Computed properties of Be3Zn3Se5Te (P3m1)

This crystal was modelled from Mg3Cd3Se5Te (P3m1; itself made from CdSe by substitution) by replacing Cd by Zn, then replacing Mg by Be.

How was it computed?
PBEsol: plane-wave DFT (VASP), gave the structure
HSE06: hybrid DFT (VASP), relaxed for itself
SevenNet-0: machine-learned potential, relaxed for itself

Computing times, on virtual CPUs of a shared Intel Xeon server
Method | k-points | One run
PBEsol (VASP) | 7×7×1 | not given
TASK (GPAW) | 7×7×1 | 3.4 min on 2 CPUs
Hartree-Fock (VASP) | 4×4×1 | not given
HSE06 (VASP) | 4×4×1 | not given
SevenNet-0 | n/a | under 1 s on 1 CPU
One run is the wall time to compute the 12-atom cell from scratch, at fixed geometry with those k-points, plus any analysis of its bands, orbitals and charges, which differs between methods. Semilocal runs correct the energies, forces and stresses of HSE06 (VASP) for a coarse k-mesh, and a single run's time leaves them out.

Spin-orbit coupling is left out of the properties listed below, though the crystal holds Te. The HSE06 k-mesh is coarse, which can put its gap about 0.1 eV off.

What does the calculation predict?
Property | PBEsol | HSE06 | SevenNet-0
Band gap (eV) | 0.88 | 1.84 | n/a
Formation energy (eV/atom) | −0.604 | −0.769 | −0.646
Volume per atom (Å³) | 20.54 | 20.95 | 21.45
Bulk modulus (GPa) | 67 | n/a | 63

In PBEsol the gap is direct; the valence edge is mainly Te p; the conduction edge is mainly Se s and Zn s. Hartree-Fock typically makes a semiconductor's gap 5.9 eV too wide. Hartree-Fock in the program VASP disagrees on the band gap, giving 7.77 eV.

What is known of its stability?
At 0 K, PBEsol finds no imaginary vibration at the zone centre.

Where are the atoms?
The crystal is trigonal, P3m1 (No. 156), with a = 3.853 Å, c = 19.171 Å. Its sites are Be 1b (1/3, 2/3, 0.3427), 1b (1/3, 2/3, 0.6692), 1c (2/3, 1/3, 0.8212); Se 1c (2/3, 1/3, 0.3081), 1c (2/3, 1/3, 0.6338), 1b (1/3, 2/3, 0.4588), 1c (2/3, 1/3, 0.9372), 1b (1/3, 2/3, 0.7857); Zn 1c (2/3, 1/3, 0.1823), 1c (2/3, 1/3, 0.5071), 1b (1/3, 2/3, 0.9852); Te 1b (1/3, 2/3, 0.1203).